Ga5InSb6 (P3m1)

Ga5InSb6 was built from Ga5AlAs6 (P3m1; itself made from GaAs by substitution) by replacing Al by In, then replacing As by Sb.

How was it computed?
We optimised the atoms and lattice with plane-wave r2SCAN in VASP, keeping the symmetry. We then ran the hybrid r2SCAN0 (VASP) on the result. For comparison we relaxed it with PBEsol (VASP).

Computing times, on virtual CPUs of a shared Intel Xeon server
Method | k-points | One run
r2SCAN (VASP) | 7×7×1 | not given
r2SCAN (GPAW) | 7×7×1 | 2 min on 8 CPUs
PBEsol (VASP) | 7×7×1 | not given
r2SCAN+D3(BJ) (GPAW) | 7×7×1 | 3.2 min on 8 CPUs
r2SCAN0 (VASP) | 4×4×1 | not given
One run is the wall time to compute the 12-atom cell from scratch, at fixed geometry with those k-points, plus any analysis of its bands, orbitals and charges, which differs between methods.

Where are the atoms?
The crystal is trigonal (P3m1). Its primitive cell in extended XYZ format, in Å:
12
Lattice="4.3892 0 0 -2.1946 -3.8011 0 0 0 -21.5079" pbc="T T T"
In 0 0 -21.485
Ga 2.195 -1.267 -17.795
Ga 0 -2.534 -14.275
Ga 0 0 -10.755
Ga 2.195 -1.267 -7.234
Ga 0 -2.534 -3.717
Sb 0 0 -18.66
Sb 2.195 -1.267 -15.138
Sb 0 -2.534 -11.618
Sb 0 0 -8.099
Sb 2.195 -1.267 -4.578
Sb 0 -2.534 -1.07

In has 4 Sb at 2.76 to 2.82 Å; Ga has 4 Sb at 2.65 to 2.68 Å.

What is known of its stability?
At 0 K, the machine-learned potential PET-MAD-S 1.6 finds no imaginary vibration in a supercell of 48 atoms.

What does the calculation predict?
Property | r2SCAN | r2SCAN0 | PBEsol
Band gap (eV) | 0.06 | 1.32 | 0.00
Formation energy (eV/atom) | −0.218 | n/a | −0.099
Volume per atom (Å³) | 29.90 | n/a | 29.60

The r2SCAN gap is so narrow that the bands may be crossed or inverted. In GPAW, r2SCAN gives a band gap of 0.16 eV.